Relaxed structures: Na4HgP2

In Na4HgP2, every Na atom was replaced by Li, Rb or Cs. Each began in the structure of Na4HgP2, and the atoms and the lattice relaxed within its symmetry.

Na4HgP2 (R-3m), relaxed in LDA (GPAW):
{"group": "R-3m", "cell": {"a": 4.885, "c": 25.063}, "sites": [["Hg", "3a", 0, 0, 0], ["Na", "6c", 0, 0, 0.207], ["Na", "6c", 0, 0, 0.4022], ["P", "6c", 0, 0, 0.0943]]}

Na4HgP2 (R-3m), relaxed in GAM (VASP):
{"group": "R-3m", "cell": {"a": 5.051, "c": 25.93}, "sites": [["Hg", "3a", 0, 0, 0], ["Na", "6c", 0, 0, 0.2064], ["Na", "6c", 0, 0, 0.4046], ["P", "6c", 0, 0, 0.0929]]}

Na4HgP2 (R-3m), relaxed in PBEsol+D3(BJ) (SIESTA):
{"group": "R-3m", "cell": {"a": 4.847, "c": 24.923}, "sites": [["Hg", "3a", 0, 0, 0], ["Na", "6c", 0, 0, 0.2079], ["Na", "6c", 0, 0, 0.4004], ["P", "6c", 0, 0, 0.095]]}

Li4HgP2 (R-3m), relaxed in r2SCAN (VASP):
{"group": "R-3m", "cell": {"a": 4.345, "c": 24.278}, "sites": [["Hg", "3a", 0, 0, 0], ["Li", "6c", 0, 0, 0.2043], ["Li", "6c", 0, 0, 0.4174], ["P", "6c", 0, 0, 0.0986]]}

Li4HgP2 (R-3m), relaxed in PBEsol (VASP):
{"group": "R-3m", "cell": {"a": 4.336, "c": 24.016}, "sites": [["Hg", "3a", 0, 0, 0], ["Li", "6c", 0, 0, 0.2052], ["Li", "6c", 0, 0, 0.4183], ["P", "6c", 0, 0, 0.0993]]}

Li4HgP2 (R-3m), relaxed in GAM (VASP):
{"group": "R-3m", "cell": {"a": 4.395, "c": 24.615}, "sites": [["Hg", "3a", 0, 0, 0], ["Li", "6c", 0, 0, 0.2054], ["Li", "6c", 0, 0, 0.419], ["P", "6c", 0, 0, 0.0979]]}

Li4HgP2 (R-3m), relaxed in PBEsol+D3(BJ) (SIESTA):
{"group": "R-3m", "cell": {"a": 4.257, "c": 23.635}, "sites": [["Hg", "3a", 0, 0, 0], ["Li", "6c", 0, 0, 0.2061], ["Li", "6c", 0, 0, 0.4166], ["P", "6c", 0, 0, 0.1002]]}

Rb4HgP2 (R-3m), relaxed in r2SCAN (VASP):
{"group": "R-3m", "cell": {"a": 5.925, "c": 27.796}, "sites": [["Hg", "3a", 0, 0, 0], ["P", "6c", 0, 0, 0.0863], ["Rb", "6c", 0, 0, 0.2074], ["Rb", "6c", 0, 0, 0.3862]]}

Rb4HgP2 (R-3m), relaxed in GAM (VASP):
{"group": "R-3m", "cell": {"a": 6.004, "c": 28.077}, "sites": [["Hg", "3a", 0, 0, 0], ["P", "6c", 0, 0, 0.0861], ["Rb", "6c", 0, 0, 0.207], ["Rb", "6c", 0, 0, 0.3885]]}

Rb4HgP2 (R-3m), relaxed in PBEsol+D3(BJ) (SIESTA):
{"group": "R-3m", "cell": {"a": 5.681, "c": 27.09}, "sites": [["Hg", "3a", 0, 0, 0], ["P", "6c", 0, 0, 0.0878], ["Rb", "6c", 0, 0, 0.2076], ["Rb", "6c", 0, 0, 0.3857]]}

Cs4HgP2 (R-3m), relaxed in r2SCAN (VASP):
{"group": "R-3m", "cell": {"a": 6.224, "c": 28.42}, "sites": [["Cs", "6c", 0, 0, 0.2077], ["Cs", "6c", 0, 0, 0.3823], ["Hg", "3a", 0, 0, 0], ["P", "6c", 0, 0, 0.0844]]}

Cs4HgP2 (R-3m), relaxed in LDA (GPAW):
{"group": "R-3m", "cell": {"a": 5.991, "c": 27.519}, "sites": [["Cs", "6c", 0, 0, 0.2083], ["Cs", "6c", 0, 0, 0.3836], ["Hg", "3a", 0, 0, 0], ["P", "6c", 0, 0, 0.0861]]}

Cs4HgP2 (R-3m), relaxed in GAM (VASP):
{"group": "R-3m", "cell": {"a": 6.373, "c": 28.858}, "sites": [["Cs", "6c", 0, 0, 0.2073], ["Cs", "6c", 0, 0, 0.385], ["Hg", "3a", 0, 0, 0], ["P", "6c", 0, 0, 0.084]]}

Cs4HgP2 (R-3m), relaxed in PBEsol+D3(BJ) (SIESTA):
{"group": "R-3m", "cell": {"a": 5.909, "c": 27.55}, "sites": [["Cs", "6c", 0, 0, 0.2077], ["Cs", "6c", 0, 0, 0.3816], ["Hg", "3a", 0, 0, 0], ["P", "6c", 0, 0, 0.0863]]}
